Relaxed structures: Hf2CoAl8

In Hf2CoAl8, one Al atom in 24 (site 1 of 3) was replaced by In, Sn or Pb. All runs used one cell of 33 atoms, in which the atoms and the lattice relaxed.

Hf2CoAl8 (Cmmm), relaxed in r2SCAN:
{"group": "Cmmm", "cell": {"a": 5.755, "b": 5.77, "c": 10.675}, "sites": [["Al", "4f", 0.25, 0.25, 0.5], ["Al", "4l", 0, 0.5, 0.3085], ["Al", "8m", 0.25, 0.25, 0.1206], ["Co", "2a", 0, 0, 0], ["Hf", "4k", 0, 0, 0.311]]}

Hf2CoAl8 (Cmmm), relaxed in PBEsol:
{"group": "Cmmm", "cell": {"a": 5.741, "b": 5.756, "c": 10.664}, "sites": [["Al", "4f", 0.25, 0.25, 0.5], ["Al", "4l", 0, 0.5, 0.3087], ["Al", "8m", 0.25, 0.25, 0.121], ["Co", "2a", 0, 0, 0], ["Hf", "4k", 0, 0, 0.311]]}

Hf2CoAl8 (Cmmm), relaxed in r2SCAN+rVV10:
{"group": "Cmmm", "cell": {"a": 5.744, "b": 5.76, "c": 10.657}, "sites": [["Al", "4f", 0.25, 0.25, 0.5], ["Al", "4l", 0, 0.5, 0.3086], ["Al", "8m", 0.25, 0.25, 0.1206], ["Co", "2a", 0, 0, 0], ["Hf", "4k", 0, 0, 0.3111]]}

Hf2CoAl8 (Cmmm), relaxed in HSE06:
{"group": "Cmmm", "cell": {"a": 5.752, "b": 5.774, "c": 10.696}, "sites": [["Al", "4f", 0.25, 0.25, 0.5], ["Al", "4l", 0, 0.5, 0.3075], ["Al", "8m", 0.25, 0.25, 0.1197], ["Co", "2a", 0, 0, 0], ["Hf", "4k", 0, 0, 0.311]]}

In substituting for Al (site 1 of 3) in Hf2CoAl8 (Cmmm), 1 in 24, relaxed in r2SCAN:
{"group": "P2/m", "cell": {"a": 5.791, "b": 10.737, "c": 9.121, "beta": 108.25}, "sites": [["Al", "1e", 0.5, 0.5, 0], ["Al", "2i", 0, 0.12, 0], ["Al", "2j", 0.5, 0.1196, 0], ["Al", "2l", 0.5, 0.3077, 0.5], ["Al", "2n", 0.1761, 0.5, 0.3399], ["Al", "2n", 0.3316, 0.5, 0.6681], ["Al", "4o", 0.166, 0.3034, 0.8316], ["Al", "4o", 0.1671, 0.1199, 0.3335], ["Al", "4o", 0.3324, 0.1195, 0.6657], ["Co", "1c", 0, 0, 0.5], ["Co", "2m", 0.334, 0, 0.1668], ["Hf", "2k", 0, 0.3106, 0.5], ["Hf", "4o", 0.3399, 0.3077, 0.1695], ["In", "1b", 0, 0.5, 0]]}

In substituting for Al (site 1 of 3) in Hf2CoAl8 (Cmmm), 1 in 24, relaxed in PBEsol:
{"group": "P2/m", "cell": {"a": 5.776, "b": 10.72, "c": 9.097, "beta": 108.24}, "sites": [["Al", "1e", 0.5, 0.5, 0], ["Al", "2i", 0, 0.1205, 0], ["Al", "2j", 0.5, 0.1201, 0], ["Al", "2l", 0.5, 0.3079, 0.5], ["Al", "2n", 0.1753, 0.5, 0.3395], ["Al", "2n", 0.3314, 0.5, 0.6684], ["Al", "4o", 0.166, 0.304, 0.8316], ["Al", "4o", 0.1672, 0.1204, 0.3336], ["Al", "4o", 0.3324, 0.1199, 0.6656], ["Co", "1c", 0, 0, 0.5], ["Co", "2m", 0.3339, 0, 0.1667], ["Hf", "2k", 0, 0.3106, 0.5], ["Hf", "4o", 0.3397, 0.3078, 0.1694], ["In", "1b", 0, 0.5, 0]]}

In substituting for Al (site 1 of 3) in Hf2CoAl8 (Cmmm), 1 in 24, relaxed in HSE06:
{"group": "P2/m", "cell": {"a": 5.794, "b": 10.755, "c": 9.118, "beta": 108.26}, "sites": [["Al", "1e", 0.5, 0.5, 0], ["Al", "2i", 0, 0.1191, 0], ["Al", "2j", 0.5, 0.1187, 0], ["Al", "2l", 0.5, 0.3068, 0.5], ["Al", "2n", 0.1757, 0.5, 0.3396], ["Al", "2n", 0.3313, 0.5, 0.6683], ["Al", "4o", 0.1657, 0.3027, 0.8317], ["Al", "4o", 0.1671, 0.119, 0.3334], ["Al", "4o", 0.3323, 0.1186, 0.6657], ["Co", "1c", 0, 0, 0.5], ["Co", "2m", 0.3341, 0, 0.1667], ["Hf", "2k", 0, 0.3107, 0.5], ["Hf", "4o", 0.3404, 0.3076, 0.1696], ["In", "1b", 0, 0.5, 0]]}

Sn substituting for Al (site 1 of 3) in Hf2CoAl8 (Cmmm), 1 in 24, relaxed in r2SCAN:
{"group": "P2/m", "cell": {"a": 5.795, "b": 10.732, "c": 9.136, "beta": 108.24}, "sites": [["Al", "1e", 0.5, 0.5, 0], ["Al", "2i", 0, 0.12, 0], ["Al", "2j", 0.5, 0.1195, 0], ["Al", "2l", 0.5, 0.3074, 0.5], ["Al", "2n", 0.1777, 0.5, 0.3426], ["Al", "2n", 0.3314, 0.5, 0.6691], ["Al", "4o", 0.1672, 0.1199, 0.3338], ["Al", "4o", 0.1678, 0.3022, 0.8302], ["Al", "4o", 0.333, 0.1193, 0.6653], ["Co", "1c", 0, 0, 0.5], ["Co", "2m", 0.3332, 0, 0.1667], ["Hf", "2k", 0, 0.31, 0.5], ["Hf", "4o", 0.3368, 0.3078, 0.1682], ["Sn", "1b", 0, 0.5, 0]]}

Sn substituting for Al (site 1 of 3) in Hf2CoAl8 (Cmmm), 1 in 24, relaxed in PBEsol:
{"group": "P2/m", "cell": {"a": 5.782, "b": 10.713, "c": 9.114, "beta": 108.24}, "sites": [["Al", "1e", 0.5, 0.5, 0], ["Al", "2i", 0, 0.1205, 0], ["Al", "2j", 0.5, 0.12, 0], ["Al", "2l", 0.5, 0.3076, 0.5], ["Al", "2n", 0.1769, 0.5, 0.3422], ["Al", "2n", 0.3313, 0.5, 0.6693], ["Al", "4o", 0.1672, 0.1204, 0.3338], ["Al", "4o", 0.1677, 0.3028, 0.8302], ["Al", "4o", 0.3331, 0.1198, 0.6652], ["Co", "1c", 0, 0, 0.5], ["Co", "2m", 0.3332, 0, 0.1666], ["Hf", "2k", 0, 0.3099, 0.5], ["Hf", "4o", 0.3367, 0.3078, 0.1682], ["Sn", "1b", 0, 0.5, 0]]}

Sn substituting for Al (site 1 of 3) in Hf2CoAl8 (Cmmm), 1 in 24, relaxed in HSE06:
{"group": "P2/m", "cell": {"a": 5.796, "b": 10.749, "c": 9.135, "beta": 108.23}, "sites": [["Al", "1e", 0.5, 0.5, 0], ["Al", "2i", 0, 0.1191, 0], ["Al", "2j", 0.5, 0.1187, 0], ["Al", "2l", 0.5, 0.3064, 0.5], ["Al", "2n", 0.1776, 0.5, 0.3424], ["Al", "2n", 0.3309, 0.5, 0.6694], ["Al", "4o", 0.1672, 0.119, 0.3337], ["Al", "4o", 0.1675, 0.3015, 0.8304], ["Al", "4o", 0.3329, 0.1184, 0.6653], ["Co", "1c", 0, 0, 0.5], ["Co", "2m", 0.3332, 0, 0.1666], ["Hf", "2k", 0, 0.3099, 0.5], ["Hf", "4o", 0.3372, 0.3077, 0.1682], ["Sn", "1b", 0, 0.5, 0]]}

Pb substituting for Al (site 1 of 3) in Hf2CoAl8 (Cmmm), 1 in 24, relaxed in r2SCAN:
{"group": "P2/m", "cell": {"a": 5.806, "b": 10.768, "c": 9.147, "beta": 108.17}, "sites": [["Al", "1e", 0.5, 0.5, 0], ["Al", "2i", 0, 0.1197, 0], ["Al", "2j", 0.5, 0.119, 0], ["Al", "2l", 0.5, 0.307, 0.5], ["Al", "2n", 0.1832, 0.5, 0.3466], ["Al", "2n", 0.3309, 0.5, 0.6702], ["Al", "4o", 0.1672, 0.1195, 0.3339], ["Al", "4o", 0.1679, 0.2994, 0.8293], ["Al", "4o", 0.3327, 0.1188, 0.6648], ["Co", "1c", 0, 0, 0.5], ["Co", "2m", 0.3334, 0, 0.1668], ["Hf", "2k", 0, 0.3098, 0.5], ["Hf", "4o", 0.3391, 0.3063, 0.1693], ["Pb", "1b", 0, 0.5, 0]]}

Pb substituting for Al (site 1 of 3) in Hf2CoAl8 (Cmmm), 1 in 24, relaxed in PBEsol:
{"group": "P2/m", "cell": {"a": 5.793, "b": 10.747, "c": 9.126, "beta": 108.17}, "sites": [["Al", "1e", 0.5, 0.5, 0], ["Al", "2i", 0, 0.1203, 0], ["Al", "2j", 0.5, 0.1195, 0], ["Al", "2l", 0.5, 0.3071, 0.5], ["Al", "2n", 0.1817, 0.5, 0.3458], ["Al", "2n", 0.3306, 0.5, 0.6706], ["Al", "4o", 0.1673, 0.12, 0.334], ["Al", "4o", 0.1678, 0.3001, 0.8294], ["Al", "4o", 0.3327, 0.1192, 0.6647], ["Co", "1c", 0, 0, 0.5], ["Co", "2m", 0.3333, 0, 0.1667], ["Hf", "2k", 0, 0.3097, 0.5], ["Hf", "4o", 0.3393, 0.3063, 0.1694], ["Pb", "1b", 0, 0.5, 0]]}

Pb substituting for Al (site 1 of 3) in Hf2CoAl8 (Cmmm), 1 in 24, relaxed in r2SCAN+rVV10:
{"group": "P2/m", "cell": {"a": 5.794, "b": 10.746, "c": 9.129, "beta": 108.16}, "sites": [["Al", "1e", 0.5, 0.5, 0], ["Al", "2i", 0, 0.1198, 0], ["Al", "2j", 0.5, 0.1191, 0], ["Al", "2l", 0.5, 0.307, 0.5], ["Al", "2n", 0.1829, 0.5, 0.3463], ["Al", "2n", 0.3308, 0.5, 0.6702], ["Al", "4o", 0.1672, 0.1196, 0.3338], ["Al", "4o", 0.1679, 0.2996, 0.8294], ["Al", "4o", 0.3327, 0.1189, 0.6648], ["Co", "1c", 0, 0, 0.5], ["Co", "2m", 0.3334, 0, 0.1668], ["Hf", "2k", 0, 0.3099, 0.5], ["Hf", "4o", 0.339, 0.3065, 0.1692], ["Pb", "1b", 0, 0.5, 0]]}

Pb substituting for Al (site 1 of 3) in Hf2CoAl8 (Cmmm), 1 in 24, relaxed in HSE06:
{"group": "P2/m", "cell": {"a": 5.806, "b": 10.785, "c": 9.145, "beta": 108.16}, "sites": [["Al", "1e", 0.5, 0.5, 0], ["Al", "2i", 0, 0.1189, 0], ["Al", "2j", 0.5, 0.1181, 0], ["Al", "2l", 0.5, 0.3059, 0.5], ["Al", "2n", 0.1826, 0.5, 0.346], ["Al", "2n", 0.3303, 0.5, 0.6706], ["Al", "4o", 0.1672, 0.1186, 0.3338], ["Al", "4o", 0.1676, 0.2988, 0.8295], ["Al", "4o", 0.3326, 0.118, 0.6648], ["Co", "1c", 0, 0, 0.5], ["Co", "2m", 0.3333, 0, 0.1666], ["Hf", "2k", 0, 0.3098, 0.5], ["Hf", "4o", 0.3394, 0.3062, 0.1694], ["Pb", "1b", 0, 0.5, 0]]}
